Crystal record: Y11Fe4In9 (Cmmm)

The starting structure is that of Y11Ni4In9 (Cmmm), with Ni replaced by Fe.

VASP relaxed the atoms and the lattice in PBE, with PBE PAW potentials (Fe_pv, Y_sv, In_d), a 520 eV cutoff, Gaussian smearing of 0.1 eV and 2×2×7 k-points along the computed cell's own vectors. The spins are collinear and spin–orbit coupling is left out, so no moment has an orbital part. An atom's moment is the part within a sphere round it, so the atoms' moments needn't add up to the cell's. In a test, such moments on V to Ni lay typically 0.2 to 0.4 μB from measured ordered moments. In a test, a search of spin orders like the one below ended with antiparallel spins for three in four known antiferromagnets, and with parallel ones for seven in eight ferromagnets.

Computing times, on virtual CPUs of a shared Intel Xeon server
Method | k-points | Work | Runs | Total CPU time
PBE (VASP) | 2×2×7 | 1 cell of 24 atoms, relaxed | 6 | 13 h
A total includes any relaxation, mostly from another method's geometry, and further runs for band edges, spin states, other properties or references, whose cells and meshes can differ.

The PBE formation energy is against the pure elements, each relaxed by the same method, and has no fitted corrections. In a test on known compounds, such values lay typically 0.05 eV per atom from measured enthalpies, and over 0.18 in one case of ten. It doesn't show whether the crystal is stable against other compounds.

The crystal is orthorhombic (Cmmm). Its 24-atom cell in fractional coordinates:
a, b, c = 12.957, 12.957, 3.732 Å; α, β, γ = 90°, 90°, 112.52°
Fe 0.2557 0.4516 0.5
Fe 0.7443 0.5484 0.5
Fe 0.4516 0.2557 0.5
Fe 0.5484 0.7443 0.5
Y 0.0826 0.4171 0
Y 0.9174 0.5829 0
Y 0.4171 0.0826 0
Y 0.5829 0.9174 0
Y 0.6275 0.3725 0
Y 0.3725 0.6275 0
Y 0.8371 0.1629 0
Y 0.1629 0.8371 0
Y 0 0 0
Y 0.3087 0.3087 0
Y 0.6913 0.6913 0
In 0.8424 0.3706 0.5
In 0.1576 0.6294 0.5
In 0.3706 0.8424 0.5
In 0.6294 0.1576 0.5
In 0.0758 0.2199 0.5
In 0.9242 0.7801 0.5
In 0.2199 0.0758 0.5
In 0.7801 0.9242 0.5
In 0.5 0.5 0.5

Spin moments in μB, in the same order of atoms:
PBE: 1.83 1.83 1.83 1.83 −0.20 −0.20 −0.20 −0.20 −0.18 −0.18 −0.04 −0.04 −0.03 −0.18 −0.18 −0.01 −0.01 −0.01 −0.01 −0.01 −0.01 −0.01 −0.01 −0.01

Net spin moment of the 24-atom cell: PBE gives 4.83 μB
Formation energy: PBE gives −0.359 eV/atom
Volume: PBE gives 24.11 Å³ per atom

In PBE the state given has parallel spins, and no gap or one of under 0.1 eV. Its spins started with sizes of 3 μB on Fe. The crystal was first relaxed from a start with parallel spins, and two other patterns of signs were then tried at that geometry. The first state is the one given. The nearest other had antiparallel spins that cancel, and lay 32 meV per atom of Fe above it. An order that wasn't tried may lie lower. The relaxation kept the symmetry of the atoms and their starting spins. Any distortions of under 0.02 Å were then averaged out.